Crystal record: VWIr4 (P2/c)

This crystal was derived from CrIr2 (C2/m) by replacing Cr by W, then making a 2 + 2 superlattice of W and V (010) planes ({11-20} on the underlying hexagonal axes).

We optimised the atoms and lattice with plane-wave r2SCAN in our DFT code, keeping the symmetry. For comparison we relaxed it with the hybrid HSE06 (our DFT code) and the machine-learned potential PET-OMAD-S.

Computing times, on virtual CPUs of a shared AMD EPYC server
Method | k-points | One run
r2SCAN (our DFT code) | 6×5×3 | 2.4 min on 2 CPUs
r2SCAN (VASP) | 6×5×3 | not given
r2SCAN+D3(BJ) (our DFT code) | 6×5×3 | 72 s on 2 CPUs
HSE06 (our DFT code) | 6×5×3 | 78 s on 16 CPUs
PET-OMAD-S | n/a | under 1 s on 1 CPU
One run is the wall time to compute the 24-atom cell from scratch, at fixed geometry with those k-points, plus any analysis of its bands, orbitals and charges, which differs between methods.

HSE06 tends to make a metal's bands too wide and its moments too large, so a GGA is often nearer to measurement. The density of states is a broadened average over interpolated bands, and can be 20% or more from the value at the Fermi level itself.

data_VWIr4
_symmetry_space_group_name_H-M 'P2/c'
_symmetry_Int_Tables_number 13
_cell_length_a 6.512
_cell_length_b 5.469
_cell_length_c 9.927
_cell_angle_alpha 90
_cell_angle_beta 104.48
_cell_angle_gamma 90
loop_
_atom_site_label
_atom_site_fract_x
_atom_site_fract_y
_atom_site_fract_z
V1 0.2966 0.3743 0.2845
W1 0.2993 0.1246 0.7817
Ir1 0.3677 0.6189 0.0644
Ir2 0.3723 0.1308 0.0638
Ir3 0.0246 0.6208 0.3876
Ir4 0.0242 0.1291 0.3872

Property | Method and value
Formation energy (eV/atom) | r2SCAN gives −0.332, HSE06 gives −0.356, PET-OMAD-S gives −0.329
Volume per atom (Å³) | r2SCAN gives 14.26, HSE06 gives 14.09, PET-OMAD-S gives 14.06
Bulk modulus (GPa) | PET-OMAD-S gives 315
Density of states within 0.4 eV of E_F (states/eV per atom) | r2SCAN gives 0.86, HSE06 gives 0.67

It has no band gap in r2SCAN, and the states at the Fermi level are mainly Ir d and V d. It has none in HSE06 either.

At 0 K, PBEsol in our DFT code finds no imaginary vibration at the zone centre.